Relaxed structures: Zr5Fe

In Zr5Fe, every Zr atom was replaced by Ti, Nb or Hf. Each began in the structure of Zr5Fe, and the atoms and the lattice relaxed within its symmetry.

Nb5Fe (C2/m), held on the lattice of Zr5Fe, spin-polarized, relaxed in PBEsol (VASP):
{"group": "C2/m", "cell": {"a": 10.691, "b": 3.254, "c": 7.309, "beta": 109.17}, "sites": [["Fe", "2c", 0, 0, 0.5], ["Nb", "2a", 0, 0, 0], ["Nb", "4i", 0.161, 0.5, 0.821], ["Nb", "4i", 0.1639, 0.5, 0.3412]]}
